Relaxed structures: CuGa2

Films of CuGa2 with (001) faces were cut to different thicknesses. Each has the bulk's composition, and bare surfaces. The in-plane lattice was held at the bulk's, and all atoms relaxed.

CuGa2 (P4/mmm), relaxed in PBEsol (Quantum ESPRESSO):
{"group": "P4/mmm", "cell": {"a": 2.795, "c": 5.732}, "sites": [["Cu", "1a", 0, 0, 0], ["Ga", "2h", 0.5, 0.5, 0.2842]]}

The (001) surface of CuGa2 (P4/mmm), 5.8 Å film, relaxed in r2SCAN (VASP):
3
Lattice="2.8153 0 0 0 2.8153 0 0 0 16.274" pbc="T T F"
Ga 1.408 1.408 6.439
Cu 0 0 8.137
Ga 1.408 1.408 9.835

The (001) surface of CuGa2 (P4/mmm), 5.8 Å film, relaxed in LDA (GPAW):
3
Lattice="2.7819 0 0 0 2.7819 0 0 0 16.274" pbc="T T F"
Ga 1.391 1.391 6.453
Cu 0 0 8.137
Ga 1.391 1.391 9.821

The (001) surface of CuGa2 (P4/mmm), 11.5 Å film, relaxed in r2SCAN (VASP):
6
Lattice="2.8153 0 0 0 2.8153 0 0 0 22.0438" pbc="T T F"
Ga 1.408 1.408 6.34
Cu 0 0 8.161
Ga 1.408 1.408 9.753
Ga 1.408 1.408 12.291
Cu 0 0 13.883
Ga 1.408 1.408 15.704

The (001) surface of CuGa2 (P4/mmm), 11.5 Å film, relaxed in LDA (GPAW):
6
Lattice="2.7819 0 0 0 2.7819 0 0 0 22.0438" pbc="T T F"
Ga 1.391 1.391 6.411
Cu 0 0 8.192
Ga 1.391 1.391 9.769
Ga 1.391 1.391 12.275
Cu 0 0 13.852
Ga 1.391 1.391 15.633

The (001) surface of CuGa2 (P4/mmm), 17.3 Å film, relaxed in r2SCAN (VASP):
9
Lattice="2.8153 0 0 0 2.8153 0 0 0 27.8135" pbc="T T F"
Ga 1.408 1.408 6.366
Cu 0 0 8.2
Ga 1.408 1.408 9.771
Ga 1.408 1.408 12.279
Cu 0 0 13.907
Ga 1.408 1.408 15.535
Ga 1.408 1.408 18.042
Cu 0 0 19.613
Ga 1.408 1.408 21.447

The (001) surface of CuGa2 (P4/mmm), 17.3 Å film, relaxed in LDA (GPAW):
9
Lattice="2.7819 0 0 0 2.7819 0 0 0 27.8135" pbc="T T F"
Ga 1.391 1.391 6.457
Cu 0 0 8.248
Ga 1.391 1.391 9.808
Ga 1.391 1.391 12.295
Cu 0 0 13.907
Ga 1.391 1.391 15.518
Ga 1.391 1.391 18.006
Cu 0 0 19.565
Ga 1.391 1.391 21.357
